Relaxed structures: Cs2VCl4Br2

In Cs2VCl4Br2, one Cs atom in 8 was replaced by Rb, Sr or Ba. All runs used one cell of 36 atoms, in which the atoms and the lattice relaxed.

Cs2VCl4Br2 (I4/mmm), spin-polarized, relaxed in PBEsol:
{"group": "I4/mmm", "cell": {"a": 7.345, "c": 10.036}, "sites": [["Br", "4e", 0, 0, 0.2466], ["Cl", "8h", 0.2213, 0.2213, 0], ["Cs", "4d", 0, 0.5, 0.25], ["V", "2a", 0, 0, 0]]}

Cs2VCl4Br2 (I4/mmm), spin-polarized, relaxed in r2SCAN+D3(BJ):
{"group": "I4/mmm", "cell": {"a": 7.371, "c": 10.08}, "sites": [["Br", "4e", 0, 0, 0.2484], ["Cl", "8h", 0.2219, 0.2219, 0], ["Cs", "4d", 0, 0.5, 0.25], ["V", "2a", 0, 0, 0]]}

Rb substituting for Cs in Cs2VCl4Br2 (I4/mmm), 1 in 8, spin-polarized, relaxed in r2SCAN:
{"group": "I-42m", "cell": {"a": 10.485, "c": 20.71}, "sites": [["Br", "8i", 0.245, 0.245, 0.4971], ["Br", "8i", 0.249, 0.249, 0.2543], ["Cl", "16j", 0.0269, 0.2482, 0.3752], ["Cl", "16j", 0.0322, 0.2534, 0.8764], ["Cs", "2a", 0, 0, 0], ["Cs", "4c", 0, 0.5, 0], ["Cs", "4d", 0, 0.5, 0.25], ["Cs", "4e", 0, 0, 0.2482], ["Rb", "2b", 0, 0, 0.5], ["V", "8i", 0.2469, 0.2469, 0.3758]]}

Rb substituting for Cs in Cs2VCl4Br2 (I4/mmm), 1 in 8, spin-polarized, relaxed in PBEsol:
{"group": "I-42m", "cell": {"a": 10.345, "c": 20.051}, "sites": [["Br", "8i", 0.2461, 0.2461, 0.4993], ["Br", "8i", 0.2489, 0.2489, 0.2524], ["Cl", "16j", 0.0252, 0.247, 0.3755], ["Cl", "16j", 0.0304, 0.2524, 0.8763], ["Cs", "2a", 0, 0, 0], ["Cs", "4c", 0, 0.5, 0], ["Cs", "4d", 0, 0.5, 0.25], ["Cs", "4e", 0, 0, 0.2484], ["Rb", "2b", 0, 0, 0.5], ["V", "8i", 0.247, 0.247, 0.376]]}

Rb substituting for Cs in Cs2VCl4Br2 (I4/mmm), 1 in 8, spin-polarized, relaxed in r2SCAN+D3(BJ):
{"group": "I-42m", "cell": {"a": 10.359, "c": 20.342}, "sites": [["Br", "8i", 0.2454, 0.2454, 0.499], ["Br", "8i", 0.2489, 0.2489, 0.2524], ["Cl", "16j", 0.0245, 0.248, 0.3753], ["Cl", "16j", 0.0296, 0.2534, 0.8763], ["Cs", "2a", 0, 0, 0], ["Cs", "4c", 0, 0.5, 0], ["Cs", "4d", 0, 0.5, 0.25], ["Cs", "4e", 0, 0, 0.2482], ["Rb", "2b", 0, 0, 0.5], ["V", "8i", 0.247, 0.247, 0.3758]]}

Sr substituting for Cs in Cs2VCl4Br2 (I4/mmm), 1 in 8, spin-polarized, relaxed in r2SCAN (doubtful: the result may have an error that comes from the set-up or the analysis):
{"group": "Fmm2", "cell": {"a": 14.577, "b": 14.662, "c": 21.241}, "sites": [["Br", "8c", 0, 0.2126, 0.3838], ["Br", "8c", 0, 0.2493, 0.1208], ["Br", "8d", 0.2156, 0, 0.3719], ["Br", "8d", 0.2495, 0, 0.1341], ["Cl", "16e", 0.1101, 0.1504, 0.9946], ["Cl", "16e", 0.1146, 0.1297, 0.51], ["Cl", "16e", 0.1232, 0.1124, 0.2469], ["Cl", "16e", 0.1487, 0.1127, 0.7593], ["Cs", "4a", 0, 0, 0.1111], ["Cs", "4a", 0, 0, 0.6392], ["Cs", "4a", 0, 0, 0.877], ["Cs", "8b", 0.25, 0.25, 0.1287], ["Cs", "8b", 0.25, 0.25, 0.3776], ["Sr", "4a", 0, 0, 0.3319], ["V", "8c", 0, 0.2333, 0.5036], ["V", "8d", 0.2399, 0, 0.2521]]}

Sr substituting for Cs in Cs2VCl4Br2 (I4/mmm), 1 in 8, spin-polarized, relaxed in PBEsol (doubtful: the result may have an error that comes from the set-up or the analysis):
{"group": "Fmm2", "cell": {"a": 14.369, "b": 14.447, "c": 20.717}, "sites": [["Br", "8c", 0, 0.213, 0.3826], ["Br", "8c", 0, 0.2496, 0.1232], ["Br", "8d", 0.2157, 0, 0.3724], ["Br", "8d", 0.2493, 0, 0.1327], ["Cl", "16e", 0.1108, 0.1493, 0.995], ["Cl", "16e", 0.1151, 0.1273, 0.5102], ["Cl", "16e", 0.1226, 0.1125, 0.2465], ["Cl", "16e", 0.1483, 0.1127, 0.7591], ["Cs", "4a", 0, 0, 0.1103], ["Cs", "4a", 0, 0, 0.6373], ["Cs", "4a", 0, 0, 0.8783], ["Cs", "8b", 0.25, 0.25, 0.1267], ["Cs", "8b", 0.25, 0.25, 0.3786], ["Sr", "4a", 0, 0, 0.3336], ["V", "8c", 0, 0.2331, 0.5045], ["V", "8d", 0.2397, 0, 0.2514]]}

Sr substituting for Cs in Cs2VCl4Br2 (I4/mmm), 1 in 8, spin-polarized, relaxed in r2SCAN+D3(BJ) (doubtful: the result may have an error that comes from the set-up or the analysis):
{"group": "Fmm2", "cell": {"a": 14.386, "b": 14.441, "c": 20.967}, "sites": [["Br", "8c", 0, 0.2171, 0.3821], ["Br", "8c", 0, 0.2497, 0.6221], ["Br", "8d", 0.2189, 0, 0.3738], ["Br", "8d", 0.25, 0, 0.6323], ["Cl", "16e", 0.1118, 0.1474, 0.9957], ["Cl", "16e", 0.1156, 0.1289, 0.5084], ["Cl", "16e", 0.1234, 0.1134, 0.2477], ["Cl", "16e", 0.1464, 0.1146, 0.7584], ["Cs", "4a", 0, 0, 0.1126], ["Cs", "4a", 0, 0, 0.6376], ["Cs", "4a", 0, 0, 0.8776], ["Cs", "8b", 0.25, 0.25, 0.1277], ["Cs", "8b", 0.25, 0.25, 0.3779], ["Sr", "4a", 0, 0, 0.3356], ["V", "8c", 0, 0.2349, 0.5035], ["V", "8d", 0.2417, 0, 0.2521]]}

Ba substituting for Cs in Cs2VCl4Br2 (I4/mmm), 1 in 8, spin-polarized, relaxed in r2SCAN:
{"group": "I-42m", "cell": {"a": 10.404, "c": 20.681}, "sites": [["Ba", "2b", 0, 0, 0.5], ["Br", "8i", 0.2357, 0.2357, 0.4998], ["Br", "8i", 0.246, 0.246, 0.2554], ["Cl", "16j", 0.0177, 0.2382, 0.3774], ["Cl", "16j", 0.0355, 0.26, 0.879], ["Cs", "2a", 0, 0, 0], ["Cs", "4c", 0, 0.5, 0], ["Cs", "4d", 0, 0.5, 0.25], ["Cs", "4e", 0, 0, 0.2444], ["V", "8i", 0.2421, 0.2421, 0.3768]]}

Ba substituting for Cs in Cs2VCl4Br2 (I4/mmm), 1 in 8, spin-polarized, relaxed in PBEsol:
{"group": "I-42m", "cell": {"a": 10.267, "c": 20.032}, "sites": [["Ba", "2b", 0, 0, 0.5], ["Br", "8i", 0.2362, 0.2362, 0.5016], ["Br", "8i", 0.245, 0.245, 0.2535], ["Cl", "16j", 0.0156, 0.2364, 0.3778], ["Cl", "16j", 0.0345, 0.2592, 0.8788], ["Cs", "2a", 0, 0, 0], ["Cs", "4c", 0, 0.5, 0], ["Cs", "4d", 0, 0.5, 0.25], ["Cs", "4e", 0, 0, 0.2439], ["V", "8i", 0.2411, 0.2411, 0.3767]]}

Ba substituting for Cs in Cs2VCl4Br2 (I4/mmm), 1 in 8, spin-polarized, relaxed in r2SCAN+D3(BJ):
{"group": "I-42m", "cell": {"a": 10.285, "c": 20.348}, "sites": [["Ba", "2b", 0, 0, 0.5], ["Br", "8i", 0.2378, 0.2378, 0.501], ["Br", "8i", 0.2466, 0.2466, 0.2533], ["Cl", "16j", 0.0166, 0.2392, 0.3773], ["Cl", "16j", 0.0318, 0.2589, 0.8783], ["Cs", "2a", 0, 0, 0], ["Cs", "4c", 0, 0.5, 0], ["Cs", "4d", 0, 0.5, 0.25], ["Cs", "4e", 0, 0, 0.2446], ["V", "8i", 0.2435, 0.2435, 0.3764]]}
